Computed properties of Hf4ZnC2P (P-6m2)

Hf4ZnC2P was built from Nb4ZnC2P (P-6m2) by replacing Nb by Hf.

r2SCAN: meta-GGA DFT (our DFT code), gave the structure
HSE06: hybrid DFT (our DFT code), relaxed for itself
PBEsol: plane-wave DFT (our DFT code), relaxed for itself

Computing times, on virtual CPUs of a shared AMD EPYC server
Method | k-points | One run
r2SCAN (our DFT code) | 13×13×3 | 72 s on 1 CPU
PBEsol (our DFT code) | 13×13×3 | 52 s on 1 CPU
MS0 (VASP) | 13×13×3 | not given
r2SCAN+SOC (our DFT code) | 13×13×3 | 94 s on 2 CPUs
HSE06 (our DFT code) | 11×11×3 | 48 s on 8 CPUs
One run is the wall time to compute the 8-atom cell from scratch, at fixed geometry with those k-points, plus any analysis of its bands, orbitals and charges, which differs between methods.

The formation energy's elemental references include diamond-cubic C and orthorhombic P. HSE06 tends to make a metal's bands too wide and its moments too large, so a GGA is often nearer to measurement. The density of states is a broadened average over interpolated bands, and can be 20% or more from the value at the Fermi level itself.

The crystal is hexagonal (P-6m2). Its primitive cell in POSCAR format:
Hf4ZnC2P
1.0
3.3433 0 0
-1.6717 2.8954 0
0 0 13.0217
C P Zn Hf
2 1 1 4
Direct
0.6667 0.3333 0.2659
0.6667 0.3333 0.7341
0.3333 0.6667 0.5
0 0 0
0 0 0.3641
0 0 0.6359
0.3333 0.6667 0.1711
0.3333 0.6667 0.8289

At 0 K, PBEsol finds an imaginary vibration in a supercell of 400 atoms, which may only come from too few k-points.

Formation energy (eV/atom): r2SCAN gives −0.934, HSE06 gives −0.906, PBEsol gives −0.860
Volume per atom (Å³): r2SCAN gives 15.76, HSE06 gives 15.90, PBEsol gives 15.39
Bulk modulus (GPa): PBEsol gives 150
Density of states at E_F (states/eV per atom): r2SCAN gives 0.44, HSE06 gives 0.35, PBEsol gives 0.53
Shear modulus (GPa): PBEsol gives 81
Debye temperature from elasticity (K): PBEsol gives 357

It has no band gap in r2SCAN, and the states at the Fermi level are mainly Hf d. It has none in HSE06 either.